BaNiGe2 (R-3m)

The starting structure is a calculated one from the Alexandria database (agm001989110).

r2SCAN: meta-GGA DFT (VASP), gave the structure
HSE06: hybrid DFT (VASP), at the r2SCAN geometry
PBEsol: plane-wave DFT (Quantum ESPRESSO), relaxed for itself
MACE-MPA-0: machine-learned potential, relaxed for itself

Computing times, on virtual CPUs of a shared Intel Xeon server
Method | k-points | One run
r2SCAN (VASP) | 10×10×10 | not given
r2SCAN (GPAW) | 10×10×10 | 3.2 min on 8 CPUs
PBEsol (Quantum ESPRESSO) | 10×10×10 | not given
rSCAN (VASP) | 10×10×10 | not given
TM (VASP) | 10×10×10 | not given
HSE06 (VASP) | 8×8×8 | not given
MACE-MPA-0 | n/a | under 1 s on 1 CPU
One run is the wall time to compute the 4-atom cell from scratch, at fixed geometry with those k-points, plus any analysis of its bands, orbitals and charges, which differs between methods. HSE06 (VASP) takes its exact exchange from every second k-point along each axis.

The properties listed below are for a state with no moment on Ni. The Fermi velocity is from interpolated bands, which at times puts it 10 to 20% too low. HSE06 tends to make a metal's bands too wide and its moments too large, so a GGA is often nearer to measurement. The density of states is a broadened average over interpolated bands, and can be 20% or more from the value at the Fermi level itself.

Property | r2SCAN | HSE06 | PBEsol | MACE-MPA-0
Formation energy (eV/atom) | −0.518 | n/a | −0.525 | −0.478
Volume per atom (Å³) | 22.01 | n/a | 21.43 | 22.48
Bulk modulus (GPa) | n/a | n/a | n/a | 62
Density of states at E_F (states/eV per atom) | 0.40 | 0.30 | 0.44 | n/a
Mean Fermi velocity (10⁵ m/s) | 5.5 | 7.5 | 5.2 | n/a

It has no band gap in r2SCAN, and the states at the Fermi level are mainly Ni d and Ge p. It has none in HSE06 either.

At 0 K, MACE-MPA-0 finds no imaginary vibration in a supercell of 32 atoms.

The crystal is trigonal (R-3m). Its primitive cell in extended XYZ format, in Å:
4
Lattice="2.0407 3.5346 0 -2.0407 3.5346 0 0 -2.3564 6.1031" pbc="T T T"
Ni 0 2.356 3.052
Ge 0 0 3.773
Ge 0 4.713 2.33
Ba 0 0 0